Hf6PtSn (P3)

This crystal was modelled from Hf6PtSn (Pm-3) by rearranging the Sn and Pt atoms into a pattern of space group P3.

Structure relaxed by r2SCAN in the program VASP. Relaxed separately: PBEsol (VASP) and the machine-learned potential PET-MAD-S 1.6.

Computing times, on virtual CPUs of a shared AMD EPYC server
Method | k-points | One run
r2SCAN (VASP) | 5×5×4 | 3.4 min on 16 CPUs
PBEsol (VASP) | 5×5×4 | 2.6 min on 12 CPUs
PET-MAD-S 1.6 | n/a | under 1 s on 1 CPU
One run is the wall time to compute the 24-atom cell from scratch, at fixed geometry with those k-points, plus any analysis of its bands, orbitals and charges, which differs between methods.

The density of states is a broadened average over interpolated bands, and can be 20% or more from the value at the Fermi level itself.

Method | Formation energy (eV/atom) | Volume per atom (Å³) | Bulk modulus (GPa) | Density of states within 0.4 eV of E_F (states/eV per atom)
r2SCAN | −0.440 | 20.42 | n/a | 0.78
PBEsol | −0.452 | 19.89 | n/a | 0.82
PET-MAD-S 1.6 | −0.380 | 20.54 | 111 | n/a

It has no band gap in r2SCAN, and the states at the Fermi level are mainly Hf d.

At 0 K, PET-MAD-S 1.6 finds no imaginary vibration at the zone centre.

data_Hf6PtSn
_symmetry_space_group_name_H-M 'P3'
_symmetry_Int_Tables_number 143
_cell_length_a 7.739
_cell_length_b 7.739
_cell_length_c 9.449
_cell_angle_alpha 90
_cell_angle_beta 90
_cell_angle_gamma 120
loop_
_atom_site_label
_atom_site_fract_x
_atom_site_fract_y
_atom_site_fract_z
Sn1 0.6667 0.3333 0.8293
Sn2 0.3333 0.6667 0.1714
Pt1 0 0 0.5007
Hf1 0.4013 0.0795 0.0771
Hf2 0.086 0.4101 0.4275
Hf3 0.004 0.2439 0.7471
Hf4 0.3319 0.4184 0.9144
Hf5 0.2376 0.2374 0.2511
Hf6 0.6644 0.0687 0.5834
Pt2 0 0 0.9974
Sn3 0.6667 0.3333 0.3322
Pt3 0.3333 0.6667 0.6677